Relaxed structures: SnGe3

Films of SnGe3 with (11-20) faces were cut to different thicknesses. Hydrogen caps every broken bond. Indices refer to the conventional cell of the ordered crystal (R3m). On the cubic axes of the simpler crystal in which Ge and Sn aren't told apart, (11-20) is of the type {110}. The in-plane lattice was held at the bulk's, and all atoms relaxed.

The (11-20) surface of SnGe3 (R3m), 4.2 Å film, hydrogen-capped, relaxed in PBEsol (GPAW):
16
Lattice="7.2421 -0.0003 0 -2.4059 6.8183 0 0 0 17.903" pbc="T T F"
H 2.855 3.217 6.476
H -0.398 3.047 6.715
H 1.827 6.167 6.664
H -1.923 6.372 6.708
Sn 3.626 2.566 7.877
Ge 1.121 6.777 7.919
Ge -1.164 3.481 8.008
Ge -1.167 5.933 8.006
Ge 0.039 0.072 9.895
Ge 0.036 2.524 9.897
Ge 2.324 3.368 9.984
Sn 2.423 5.975 10.026
H 3.03 2.758 11.239
H -0.72 2.963 11.195
H -1.601 6.456 11.188
H 1.652 6.626 11.427

The (11-20) surface of SnGe3 (R3m), 6.3 Å film, hydrogen-capped, relaxed in PBEsol (GPAW):
20
Lattice="7.2421 -0.0003 0 -2.4059 6.8183 0 0 0 19.9902" pbc="T T F"
H 2.89 3.252 6.46
H 1.781 6.151 6.609
H -0.358 3.059 6.763
H -1.969 6.353 6.76
Sn 3.638 2.564 7.859
Ge 1.112 6.777 7.879
Ge -1.178 5.938 8.048
Ge -1.146 3.473 8.053
Ge 0.06 0.05 9.995
Ge 0.032 2.544 9.995
Ge 2.355 3.353 9.995
Sn 2.411 5.968 9.995
Ge -1.146 3.473 11.937
Ge -1.178 5.938 11.942
Sn 3.638 2.564 12.131
Ge 1.112 6.777 12.112
H -0.358 3.059 13.227
H -1.969 6.353 13.23
H 1.781 6.151 13.381
H 2.89 3.252 13.53

The (11-20) surface of SnGe3 (R3m), 8.3 Å film, hydrogen-capped, relaxed in PBEsol (GPAW):
24
Lattice="7.2421 -0.0003 0 -2.4059 6.8183 0 0 0 22.0774" pbc="T T F"
H 2.918 3.254 6.413
H 1.759 6.14 6.586
H -0.339 3.064 6.807
H -1.991 6.353 6.806
Sn 3.632 2.565 7.83
Ge 1.113 6.778 7.862
Ge -1.155 3.472 8.083
Ge -1.174 5.939 8.08
Ge 0.075 0.046 10.042
Ge 0.019 2.552 10.037
Ge 2.344 3.36 9.962
Sn 2.42 5.97 9.978
Ge -1.128 3.455 12.036
Ge -1.184 5.961 12.04
Sn 3.623 2.561 12.1
Ge 1.141 6.769 12.115
Ge 0.048 0.063 13.994
Ge 0.029 2.529 13.997
Ge 2.316 3.369 14.216
Sn 2.429 5.974 14.247
H -0.788 2.944 15.271
H -1.542 6.473 15.27
H 2.962 2.731 15.492
H 1.715 6.663 15.664
